Relaxed structures: LaBr3

The amount of O in LaBr3 was varied, by putting it in place of one Br atom in cells of 24, 16 and 8 atoms. In each cell the atoms and the lattice relaxed.

O substituting for Br in LaBr3 (P63/m), 5.56% O, relaxed in PBEsol (our DFT code):
24
Lattice="-4.0387 7.0368 -4.3483 7.9956 0.0021 -4.2568 -4.0455 -7.0456 -4.3539" pbc="T T T"
Br -1.963 -2.169 -9.797
Br -1.08 2.647 -9.783
Br 2.872 -0.624 -9.613
Br 1.953 2.192 -7.759
La 0.034 4.762 -7.832
Br 1.154 -6.404 -7.661
Br 0.735 -2.795 -7.626
La -4.051 -2.353 -7.6
Br -2.683 0.519 -7.645
Br 4.846 4.289 -7.571
Br -6.054 2.135 -7.429
La 4.257 -2.251 -7.223
Br -1.833 -2.14 -5.462
Br 2.453 -0.469 -5.455
Br -0.766 2.717 -5.463
La -0.046 -4.73 -5.377
La -3.772 2.181 -5.429
La 3.866 2.323 -5.398
Br -1.241 6.454 -5.378
Br -4.907 -4.169 -5.305
O 5.138 -2.177 -5.312
Br 0.793 -2.764 -3.149
Br -2.569 0.637 -3.109
Br 1.799 2.111 -3.132

O substituting for Br in LaBr3 (P63/m), 5.56% O, relaxed in LDA (CP2K):
24
Lattice="-3.9313 6.9222 -4.3222 7.8758 0.0101 -4.3046 -3.9436 -6.9243 -4.3119" pbc="T T T"
Br -1.81 -2.057 -9.745
Br -0.941 2.518 -9.707
Br 2.791 -0.598 -9.63
La 0.134 4.676 -7.812
Br 1.936 2.121 -7.694
Br 1.274 -6.299 -7.647
La -3.93 -2.292 -7.566
Br -2.578 0.519 -7.561
Br 4.767 4.313 -7.637
Br 0.843 -2.668 -7.529
Br -5.957 2.048 -7.431
La 4.144 -2.251 -7.257
La -0.013 -4.643 -5.367
O 5.116 -2.183 -5.358
Br -1.797 -2.091 -5.379
Br 2.455 -0.439 -5.421
La -3.749 2.199 -5.397
La 3.928 2.351 -5.409
Br -0.728 2.662 -5.449
Br -1.203 6.362 -5.423
Br -4.778 -4.171 -5.345
Br 0.792 -2.676 -3.163
Br 1.821 2.089 -3.211
Br -2.507 0.608 -3.125

O substituting for Br in LaBr3 (P63/m), 8.33% O, spin-polarized, relaxed in PBEsol (our DFT code) (doubtful: the cells may differ in a second way, such as a distortion that only some of them made, so their differences needn't come from the stated change):
16
Lattice="10.021 -2.1005 0 -6.7862 9.694 0 0 0 8.245" pbc="T T T"
Br 2.815 1.226 0.949
Br 5.453 3.386 1.078
La -1.587 6.41 1.098
Br 6.443 -0.374 1.151
La 4.806 1.214 3.092
Br -1.806 3.99 3.092
O -0.631 6.167 3.092
Br -3.211 8.094 3.092
Br 6.443 -0.374 5.032
Br 5.453 3.386 5.106
La -1.587 6.41 5.085
Br 2.815 1.226 5.235
La 5.018 1.211 7.214
Br -2.029 4.175 7.214
Br 0.5 6.521 7.214
Br -3.019 8.08 7.214

O substituting for Br in LaBr3 (P63/m), 16.7% O, spin-polarized, relaxed in PBEsol (our DFT code):
8
Lattice="0 0 4.1692 8.0638 0.2981 0 -3.7749 6.7402 0" pbc="T T T"
Br 5.473 1.035 1.042
Br 1.899 1.71 1.042
La 1.232 4.646 1.042
Br 4.367 4.826 1.042
La 3.852 2.754 3.127
Br -0.982 3.107 3.127
O 2.096 4.153 3.127
Br -0.78 5.924 3.127
